CaMgZnN2 (P2/c)

CaMgZnN2 was modelled from SrMg2N2 (P-3m1) by making a 2 + 2 superlattice of Mg and Zn (11-20) planes (on the ordered crystal's own axes), then replacing Sr by Ca.

How was it computed?
We optimised the atoms and lattice with plane-wave PBE in VASP, keeping the symmetry. We then ran the hybrid PBE0 (VASP) on the result. For comparison we relaxed it with the machine-learned potential MACE-MPA-0.

Computing times, on virtual CPUs of a shared server
Method | k-points | One run
PBE (VASP) | 4×3×3 | not given
r2SCAN (Quantum ESPRESSO) | 4×3×3 | 4.8 min on 16 CPUs
PBE0 (VASP) | 2×2×2 | not given
MACE-MPA-0 | n/a | under 1 s on 1 CPU
One run is the wall time to compute the 20-atom cell from scratch, at fixed geometry with those k-points, plus any analysis of its bands, orbitals and charges, which differs between methods.

What does the calculation predict?
Band gap (eV): PBE gives 1.27, PBE0 gives 3.12
Formation energy (eV/atom): PBE gives −0.603, MACE-MPA-0 gives −0.636
Volume per atom (Å³): PBE gives 13.02, MACE-MPA-0 gives 12.93
Bulk modulus (GPa): PBE gives 109, MACE-MPA-0 gives 111
Harmonic-mean electron mass (m_e): PBE gives 0.178
Harmonic-mean hole mass (m_e): PBE gives 0.41

In PBE the gap is direct; the valence edge is mainly N p; the conduction edge is mainly N s and Zn s.

What has been measured?
The measured band gap is 2.45 eV at 300 K (Tsuji et al., 2019; on samples of about this composition whose sites are disordered), while PBE0 gives 3.12 eV.

What is known of its stability?
At 0 K, PBE finds no imaginary vibration at the zone centre.

Where are the atoms?
{"space_group": "P2/c (No. 13)", "abc_angstrom": [6.109, 7.015, 6.075], "angles": [90, 90.13, 90], "sites": [["N", "4g", 0.2451, 0.6242, 0.4162], ["N", "4g", 0.2306, 0.1251, 0.4166], ["Zn", "4g", 0.1458, 0.6209, 0.0857], ["Mg", "4g", 0.1349, 0.1302, 0.08], ["Ca", "2f", 0.5, 0.3773, 0.25], ["Ca", "2f", 0.5, 0.1275, 0.75]]}